Relaxed structures: VTeSe

Sheets with different numbers of (0001) layers were taken from layered VTeSe, stacked as in the bulk. Each sheet stands free in vacuum, and its atoms and in-plane lattice relaxed.

A sheet of VTeSe (P3m1), 1 layer, spin-polarized, relaxed in PBE+D3(BJ) (GPAW):
3
Lattice="3.4257 0 0 -1.7129 2.9668 0 0 0 16.2791" pbc="T T F"
Te 1.713 0.989 6.476
V 0 0 8.317
Se 0 1.978 9.801

A sheet of VTeSe (P3m1), 2 layers, spin-polarized, relaxed in PBE+D3(BJ) (GPAW):
6
Lattice="3.4292 0 0 -1.7146 2.9698 0 0 0 22.4713" pbc="T T F"
Te 1.715 0.99 6.449
V 0 0 8.284
Se 0 1.98 9.753
Te 1.715 0.99 12.714
V 0 0 14.537
Se 0 1.98 16.026

A sheet of VTeSe (P3m1), 3 layers, spin-polarized, relaxed in PBE+D3(BJ) (GPAW):
9
Lattice="3.4332 0 0 -1.7166 2.9733 0 0 0 28.6635" pbc="T T F"
Te 1.717 0.991 6.449
V 0 0 8.283
Se 0 1.982 9.749
Te 1.717 0.991 12.688
V 0 0 14.505
Se 0 1.982 15.976
Te 1.717 0.991 18.911
V 0 0 20.732
Se 0 1.982 22.219
